Orthorhombic CsNiRhF6 from first principles

The starting structure is that of CsCuRhF6 (Imma), with Cu replaced by Ni.

Method
VASP relaxed the atoms and the lattice in PBE+U, with PBE PAW potentials (F, Ni_pv, Rh_pv, Cs_sv), a 520 eV cutoff, Gaussian smearing of 0.05 eV, U = 6.2 eV on Ni d and 4×4×4 k-points along the computed cell's own vectors. r2SCAN was run once at that geometry, with no U, from the same starting spins. The spins are collinear and spin–orbit coupling is left out, so no moment has an orbital part. An atom's moment is the part within a sphere round it, so the atoms' moments needn't add up to the cell's. In a test, such moments on V to Ni lay typically 0.2 to 0.4 μB from measured ordered moments. In a test, a search of spin orders like the one below ended with antiparallel spins for three in four known antiferromagnets, and with parallel ones for seven in eight ferromagnets.

Computing times, on virtual CPUs of a shared server
Method | k-points | Work | Runs | Total CPU time
PBE+U (VASP) | 4×4×4 | 1 cell of 18 atoms, relaxed | 5 | 3.9 h
r2SCAN (VASP) | 4×4×4 | 1 cell of 18 atoms, fixed geometry | 1 | 1.8 h
A total includes any relaxation, mostly from another method's geometry, and further runs for band edges, spin states, other properties or references, whose cells and meshes can differ.

The PBE+U formation energy is against the pure elements, each relaxed by the same method but with no U on Ni. It includes the fitted corrections of Wang et al. (2021) that the Materials Project uses: −0.462 eV for each F and −2.541 eV for each Ni. In a test on known compounds, such values lay typically 0.05 eV per atom from measured enthalpies, and over 0.18 in one case of ten. It doesn't show whether the crystal is stable against other compounds.

Structure
The crystal is orthorhombic (Imma). Its 18-atom cell in POSCAR format:
CsNiRhF6
1.0
-3.7156 3.6907 5.2932
3.7156 -3.6907 5.2932
3.7156 3.6907 -5.2932
F Ni Rh Cs
12 2 2 2
Direct
0.8255 0.0755 0.75
0.4338 0.6838 0.75
0.8284 0.6792 0.753
0.4262 0.0754 0.747
0.8284 0.0754 0.1492
0.4262 0.6792 0.3508
0.1745 0.9245 0.25
0.5662 0.3162 0.25
0.1716 0.3208 0.247
0.5738 0.9246 0.253
0.1716 0.9246 0.8508
0.5738 0.3208 0.6492
0.5 0 0
0.5 0.5 0.5
0.5 0 0.5
0 0 0
0.8616 0.6116 0.25
0.1384 0.3884 0.75

Spin moments in μB, in the same order of atoms:
PBE+U: 0.00 0.00 −0.02 0.02 0.02 −0.02 0.00 0.00 −0.02 0.02 0.02 −0.02 1.83 −1.83 0.00 0.00 0.00 0.00
r2SCAN: 0.00 0.00 −0.03 0.03 0.03 −0.03 0.00 0.00 −0.03 0.03 0.03 −0.03 1.74 −1.74 0.00 0.00 0.00 0.00

Results
Property | Method and value
Net spin moment of the 18-atom cell | PBE+U gives 0.00 μB, r2SCAN gives 0.00 μB
Formation energy | PBE+U gives −2.368 eV/atom
Volume | PBE+U gives 16.13 Å³ per atom

In PBE+U the state given has antiparallel spins that cancel, and a gap at the computed k-points. Its spins started with sizes of 3 μB on Ni. The crystal was first relaxed from a start with parallel spins, and one other pattern of signs was then tried at that geometry. That lay 4 meV per atom of Ni below the first state, so it was relaxed in its turn and is the one given. The first had parallel spins, with a net moment of 4.00 μB for this cell. So small a difference leaves the true order open. The relaxation kept the symmetry of the atoms and their starting spins. Any distortions of under 0.02 Å were then averaged out.